Relaxed structures: MgZnO2

Films of MgZnO2 with (010) faces were cut to different thicknesses. Each has the bulk's composition, and bare surfaces. Indices refer to the conventional cell of the ordered crystal (Cmmm). On the tetragonal axes of the simpler crystal in which Mg and Zn aren't told apart, (010) is of the type {110}. The in-plane lattice was held at the bulk's, and all atoms relaxed.

The (010) surface of MgZnO2 (Cmmm), 3.9 Å film, relaxed in r2SCAN (VASP):
8
Lattice="7.7664 0 0 0 3.269 0 0 0 15.8781" pbc="T T F"
Mg 0 0 6.583
O 3.883 1.635 6.583
O 1.354 0 7.939
O 6.412 0 7.939
Zn 2.57 1.635 7.939
Zn 5.197 1.635 7.939
Mg 0 0 9.295
O 3.883 1.635 9.295

The (010) surface of MgZnO2 (Cmmm), 3.9 Å film, relaxed in PBEsol (VASP):
8
Lattice="7.7523 0 0 0 3.2775 0 0 0 15.8781" pbc="T T F"
Mg 0 0 6.581
O 3.876 1.639 6.567
O 1.363 0 7.939
O 6.389 0 7.939
Zn 2.568 1.639 7.939
Zn 5.184 1.639 7.939
Mg 0 0 9.298
O 3.876 1.639 9.311

The (010) surface of MgZnO2 (Cmmm), 7.8 Å film, relaxed in r2SCAN (VASP):
16
Lattice="7.7664 0 0 0 3.269 0 0 0 19.7788" pbc="T T F"
O 3.883 1.635 6.442
Mg 0 0 6.68
Zn 2.546 1.635 7.775
Zn 5.221 1.635 7.775
O 1.399 0 7.948
O 6.367 0 7.948
O 3.883 1.635 9.337
Mg 0 0 9.442
Mg 3.883 0 10.337
O 0 1.635 10.442
O 2.484 0 11.831
O 5.282 0 11.831
Zn 1.337 1.635 12.003
Zn 6.429 1.635 12.003
Mg 3.883 0 13.099
O 0 1.635 13.337

The (010) surface of MgZnO2 (Cmmm), 7.8 Å film, relaxed in PBEsol (VASP):
16
Lattice="7.7523 0 0 0 3.2775 0 0 0 19.7788" pbc="T T F"
O 3.876 1.639 6.43
Mg 0 0 6.68
Zn 2.543 1.639 7.768
Zn 5.21 1.639 7.768
O 1.406 0 7.953
O 6.346 0 7.953
O 3.876 1.639 9.326
Mg 0 0 9.453
Mg 3.876 0 10.325
O 0 1.639 10.453
O 2.47 0 11.826
O 5.282 0 11.826
Zn 1.333 1.639 12.011
Zn 6.419 1.639 12.011
Mg 3.876 0 13.099
O 0 1.639 13.349

The (010) surface of MgZnO2 (Cmmm), 11.7 Å film, relaxed in r2SCAN (VASP):
24
Lattice="7.7664 0 0 0 3.269 0 0 0 23.6794" pbc="T T F"
O 3.883 1.635 6.464
Mg 0 0 6.66
Zn 2.553 1.635 7.807
Zn 5.213 1.635 7.807
O 1.396 0 7.936
O 6.37 0 7.936
Mg 0 0 9.404
O 3.883 1.635 9.372
Mg 3.883 0 10.408
O 0 1.635 10.41
O 2.479 0 11.84
O 5.287 0 11.84
Zn 1.419 1.635 11.84
Zn 6.347 1.635 11.84
Mg 3.883 0 13.271
O 0 1.635 13.269
Mg 0 0 14.276
O 3.883 1.635 14.308
O 1.396 0 15.743
O 6.37 0 15.743
Zn 2.553 1.635 15.873
Zn 5.213 1.635 15.873
Mg 0 0 17.02
O 3.883 1.635 17.216

The (010) surface of MgZnO2 (Cmmm), 11.7 Å film, relaxed in PBEsol (VASP):
24
Lattice="7.7523 0 0 0 3.2775 0 0 0 23.6794" pbc="T T F"
O 3.876 1.639 6.444
Mg 0 0 6.653
Zn 2.551 1.639 7.792
Zn 5.202 1.639 7.792
O 1.404 0 7.933
O 6.349 0 7.933
Mg 0 0 9.408
O 3.876 1.639 9.357
Mg 3.876 0 10.397
O 0 1.639 10.415
O 2.472 0 11.84
O 5.28 0 11.84
Zn 1.419 1.639 11.84
Zn 6.333 1.639 11.84
Mg 3.876 0 13.283
O 0 1.639 13.264
Mg 0 0 14.271
O 3.876 1.639 14.322
O 1.404 0 15.746
O 6.349 0 15.746
Zn 2.551 1.639 15.887
Zn 5.202 1.639 15.887
Mg 0 0 17.026
O 3.876 1.639 17.235
